Computed properties of HfTiCN (Pm)

This crystal was modelled from HfTiN2 (C2/m; itself made from TiN by substitution) by making a 2 + 2 superlattice of N and C (100) planes ({111} on the underlying cubic axes).

The geometry is from PBE (VASP, 520 eV cutoff) under symmetry constraints. Values from the machine-learned potential PET-OMat-S follow a separate relaxation.

Computing times, on virtual CPUs of a shared server
Method | k-points | One run
PBE (VASP) | 9×6×3 | 4.3 min on 4 CPUs
PET-OMat-S | n/a | under 1 s on 1 CPU
One run is the wall time to compute the 16-atom cell from scratch, at fixed geometry with those k-points, plus any analysis of its bands, orbitals and charges, which differs between methods.

The formation energy's elemental references include diamond-cubic C. The density of states is a broadened average over interpolated bands, and can be 20% or more from the value at the Fermi level itself.

The crystal is monoclinic (Pm). Its primitive cell in POSCAR format:
HfTiCN
1.0
3.1587 0 0
0 5.465 -0.0029
0 -1.8015 10.3033
C N Ti Hf
4 4 4 4
Direct
0.5 0.2361 0.2492
0 0.7607 0.2439
0 0.5028 0.5036
0.5 0.9989 0.5038
0 0.2439 0.7554
0.5 0.759 0.7533
0.5 0.4986 0.9953
0 0.9999 0.996
0.5 0.8816 0.1316
0 0.8759 0.6195
0 0.1228 0.3754
0.5 0.1203 0.8716
0 0.3679 0.1238
0.5 0.3724 0.6258
0.5 0.626 0.3745
0 0.6334 0.8773

At 0 K, PET-OMat-S finds no imaginary vibration in a supercell of 64 atoms.

Method | Formation energy (eV/atom) | Volume per atom (Å³) | Bulk modulus (GPa) | Density of states within 0.4 eV of E_F (states/eV per atom)
PBE | −1.341 | 11.12 | n/a | 0.32
PET-OMat-S | −1.373 | 11.11 | 244 | n/a

It has no band gap in PBE, and the states at the Fermi level are mainly Ti d and Hf d.